Relaxed structures: V

The outermost plane of V on both faces of a (111) film of V was replaced by Ti, Ta or W. The film has 9 atoms in its cell. They relaxed, at the in-plane lattice that an earlier step gave it.

A (111) film of V, about 8 Å thick, relaxed in PBEsol (our DFT code):
9
Lattice="4.1851 0 0 -2.0925 3.6244 0 0 0 19.8354" pbc="T T F"
V 2.093 1.208 6.796
V 0 2.416 7.511
V 0 0 8.164
V 2.093 1.208 9.085
V 0 2.416 9.918
V 0 0 10.751
V 2.093 1.208 11.671
V 0 2.416 12.325
V 0 0 13.039

A (111) film of V, about 8 Å thick, relaxed in r2SCAN (GPAW):
9
Lattice="4.1851 0 0 -2.0925 3.6244 0 0 0 19.8354" pbc="T T F"
V 2.093 1.208 6.687
V 0 2.416 7.427
V 0 0 8.092
V 2.093 1.208 9.053
V 0 2.416 9.918
V 0 0 10.782
V 2.093 1.208 11.743
V 0 2.416 12.408
V 0 0 13.148

A (111) film of V, about 8 Å thick, with Ti for the outermost V, spin-polarized, relaxed in PBEsol (our DFT code):
9
Lattice="4.1851 0 0 -2.0925 3.6244 0 0 0 19.242" pbc="T T F"
Ti 2.093 1.208 6.215
V 0 2.416 7.236
V 0 0 7.844
V 2.093 1.208 8.764
V 0 2.416 9.621
V 0 0 10.478
V 2.093 1.208 11.398
V 0 2.416 12.006
Ti 0 0 13.027

A (111) film of V, about 8 Å thick, with Ta for the outermost V, relaxed in PBEsol (our DFT code):
9
Lattice="4.1851 0 0 -2.0925 3.6244 0 0 0 19.242" pbc="T T F"
Ta 2.093 1.208 6.287
V 0 2.416 7.176
V 0 0 7.816
V 2.093 1.208 8.805
V 0 2.416 9.621
V 0 0 10.437
V 2.093 1.208 11.426
V 0 2.416 12.066
Ta 0 0 12.955

A (111) film of V, about 8 Å thick, with Ta for the outermost V, relaxed in r2SCAN (GPAW):
9
Lattice="4.1851 0 0 -2.0925 3.6244 0 0 0 19.242" pbc="T T F"
Ta 2.093 1.208 6.171
V 0 2.416 7.099
V 0 0 7.745
V 2.093 1.208 8.774
V 0 2.416 9.621
V 0 0 10.468
V 2.093 1.208 11.497
V 0 2.416 12.143
Ta 0 0 13.071

A (111) film of V, about 8 Å thick, with W for the outermost V, relaxed in PBEsol (our DFT code):
9
Lattice="4.1851 0 0 -2.0925 3.6244 0 0 0 19.242" pbc="T T F"
W 2.093 1.208 6.451
V 0 2.416 7.141
V 0 0 7.824
V 2.093 1.208 8.826
V 0 2.416 9.621
V 0 0 10.416
V 2.093 1.208 11.418
V 0 2.416 12.101
W 0 0 12.791

A (111) film of V, about 8 Å thick, with W for the outermost V, relaxed in r2SCAN (GPAW):
9
Lattice="4.1851 0 0 -2.0925 3.6244 0 0 0 19.242" pbc="T T F"
W 2.093 1.208 6.382
V 0 2.416 7.091
V 0 0 7.779
V 2.093 1.208 8.789
V 0 2.416 9.621
V 0 0 10.453
V 2.093 1.208 11.463
V 0 2.416 12.151
W 0 0 12.86
